SnGeCSi9 (Cm)

SnGeCSi9 was built from SnGe2Si9 (Cm; itself made from Si by substitution) by replacing 50% of the Ge by C in an ordered pattern.

How was it computed?
The geometry is from r2SCAN (our DFT code, 500 eV cutoff) under symmetry constraints. Values from PBEsol (our DFT code) and the machine-learned potential PET-OMAD-S follow a separate relaxation.

Computing times, on virtual CPUs of a shared Intel Xeon (Granite Rapids) server
Method | k-points | One run
r2SCAN (our DFT code) | 8×4×8 | 3.4 min on 2 CPUs
r2SCAN (VASP) | 8×4×8 | not given
PBEsol (our DFT code) | 8×4×8 | 3.3 min on 1 CPU
r2SCAN+rVV10 (VASP) | 8×4×8 | not given
PET-OMAD-S | n/a | under 1 s on 1 CPU
One run is the wall time to compute the 12-atom cell from scratch, at fixed geometry with those k-points, plus any analysis of its bands, orbitals and charges, which differs between methods.

The density of states is a broadened average over interpolated bands, and can be 20% or more from the value at the Fermi level itself. The formation energy's elemental references include diamond-cubic C.

Where are the atoms?
Monoclinic, Cm (No. 8), with a = 16.669 Å, b = 3.787 Å, c = 7.637 Å, β = 103.4°
Si 2a (0.2509, 0, 0.870), 2a (0.8329, 0, 0.915), 2a (0.1902, 0, 0.557), 2a (0.9126, 0, 0.701), 2a (0.4994, 0, 0.762), 2a (0.9064, 0, 0.209), 2a (0.4885, 0, 0.241), 2a (0.8179, 0, 0.408), 2a (0.5822, 0, 0.058)
C 2a (0.2550, 0, 0.376)
Ge 2a (0.1740, 0, 0.115)
Sn 2a (0.5900, 0, 0.538)

What does the calculation predict?
Formation energy (eV/atom): r2SCAN gives 0.227, PBEsol gives 0.214, PET-OMAD-S gives 0.194
Volume per atom (Å³): r2SCAN gives 19.54, PBEsol gives 19.33, PET-OMAD-S gives 19.31
Bulk modulus (GPa): PET-OMAD-S gives 88
Density of states within 0.4 eV of E_F (states/eV per atom): r2SCAN gives 0.09, PBEsol gives 0.13

It has no band gap in r2SCAN. The tight-binding model GFN1-xTB has no result, as it failed a test of convergence.

What is known of its stability?
At 0 K, PET-OMAD-S finds no imaginary vibration in a supercell of 24 atoms. In r2SCAN it is unstable against its elements.